Relaxed structures: TiTe2

In TiTe2, every Ti atom was replaced by V or Zr. Each began in the structure of TiTe2, and the atoms and the lattice relaxed within its symmetry.

TiTe2 (P63mc), relaxed in rVV10 (our DFT code):
{"group": "P6_3mc", "cell": {"a": 3.813, "c": 13.523}, "sites": [["Te", "2a", 0, 0, 0.1284], ["Te", "2b", "1/3", "2/3", 0.8722], ["Ti", "2b", "1/3", "2/3", 0.4997]]}

VTe2 (P63mc), spin-polarized, relaxed in LDA (VASP) (doubtful):
{"group": "P6_3mc", "cell": {"a": 3.511, "c": 12.998}, "sites": [["Te", "2a", 0, 0, 0.1307], ["Te", "2b", "1/3", "2/3", 0.8696], ["V", "2b", "1/3", "2/3", 0.5]]}

VTe2 (P63mc), spin-polarized, relaxed in r2SCAN+D3(BJ) (our DFT code):
{"group": "P6_3mc", "cell": {"a": 3.667, "c": 13.393}, "sites": [["Te", "2a", 0, 0, 0.1265], ["Te", "2b", "1/3", "2/3", 0.8738], ["V", "2b", "1/3", "2/3", 0.5]]}

ZrTe2 (P63mc), relaxed in rVV10 (our DFT code):
{"group": "P6_3mc", "cell": {"a": 4.014, "c": 13.721}, "sites": [["Te", "2a", 0, 0, 0.1319], ["Te", "2b", "1/3", "2/3", 0.8687], ["Zr", "2b", "1/3", "2/3", 0.4997]]}

ZrTe2 (P63mc), held on the lattice of TiTe2, relaxed in rVV10 (our DFT code):
{"group": "P6_3mc", "cell": {"a": 3.813, "c": 13.524}, "sites": [["Te", "2a", 0, 0, 0.1392], ["Te", "2b", "1/3", "2/3", 0.8615], ["Zr", "2b", "1/3", "2/3", 0.4997]]}

ZrTe2 (P63mc), held on the lattice of TiTe2, relaxed in LDA (VASP):
{"group": "P6_3mc", "cell": {"a": 3.656, "c": 13.044}, "sites": [["Te", "2a", 0, 0, 0.1443], ["Te", "2b", "1/3", "2/3", 0.8566], ["Zr", "2b", "1/3", "2/3", 0.4995]]}

ZrTe2 (P63mc), held on the lattice of TiTe2, relaxed in r2SCAN+D3(BJ) (our DFT code):
{"group": "P6_3mc", "cell": {"a": 3.762, "c": 13.467}, "sites": [["Te", "2a", 0, 0, 0.138], ["Te", "2b", "1/3", "2/3", 0.8626], ["Zr", "2b", "1/3", "2/3", 0.4997]]}

ZrTe2 (P63mc), held on the lattice of TiTe2, relaxed in HSE06+D3(BJ) (our DFT code):
{"group": "P6_3mc", "cell": {"a": 3.668, "c": 12.826}, "sites": [["Te", "2a", 0, 0, 0.1449], ["Te", "2b", "1/3", "2/3", 0.8559], ["Zr", "2b", "1/3", "2/3", 0.4995]]}
